Relaxed structures: ZrTiSi2

Biaxial strain was applied to ZrTiSi2 in the (100) plane. Positive strain is tensile. Indices refer to the conventional cell of the ordered crystal (P21/m). The atoms and the rest of the lattice relaxed, so that the only stress is the imposed one.

ZrTiSi2 (P21/m), +1% biaxial strain in the (100) plane, relaxed in PBEsol (Quantum ESPRESSO):
{"group": "P2_1/m", "cell": {"a": 5.11, "b": 3.731, "c": 6.801, "beta": 91.26}, "sites": [["Si", "2e", 0.1379, 0.75, 0.5486], ["Si", "2e", 0.349, 0.75, 0.0349], ["Ti", "2e", 0.1274, 0.25, 0.8219], ["Zr", "2e", 0.3691, 0.25, 0.3201]]}

ZrTiSi2 (P21/m), +2% biaxial strain in the (100) plane, relaxed in PBEsol (Quantum ESPRESSO):
{"group": "P2_1/m", "cell": {"a": 5.084, "b": 3.768, "c": 6.868, "beta": 91.28}, "sites": [["Si", "2e", 0.1388, 0.75, 0.5471], ["Si", "2e", 0.3481, 0.75, 0.0347], ["Ti", "2e", 0.129, 0.25, 0.8201], ["Zr", "2e", 0.3683, 0.25, 0.3182]]}

ZrTiSi2 (P21/m), +3% biaxial strain in the (100) plane, relaxed in PBEsol (Quantum ESPRESSO):
{"group": "P2_1/m", "cell": {"a": 5.057, "b": 3.805, "c": 6.935, "beta": 91.3}, "sites": [["Si", "2e", 0.1396, 0.75, 0.5456], ["Si", "2e", 0.3472, 0.75, 0.0344], ["Ti", "2e", 0.1305, 0.25, 0.8183], ["Zr", "2e", 0.3674, 0.25, 0.3162]]}

ZrTiSi2 (P21/m), +3% biaxial strain in the (100) plane, other dimensions held, relaxed in PBEsol (Quantum ESPRESSO):
{"group": "P2_1/m", "cell": {"a": 5.137, "b": 3.805, "c": 6.935, "beta": 91.28}, "sites": [["Si", "2e", 0.1387, 0.75, 0.5472], ["Si", "2e", 0.3483, 0.75, 0.035], ["Ti", "2e", 0.1293, 0.25, 0.8201], ["Zr", "2e", 0.3684, 0.25, 0.3182]]}
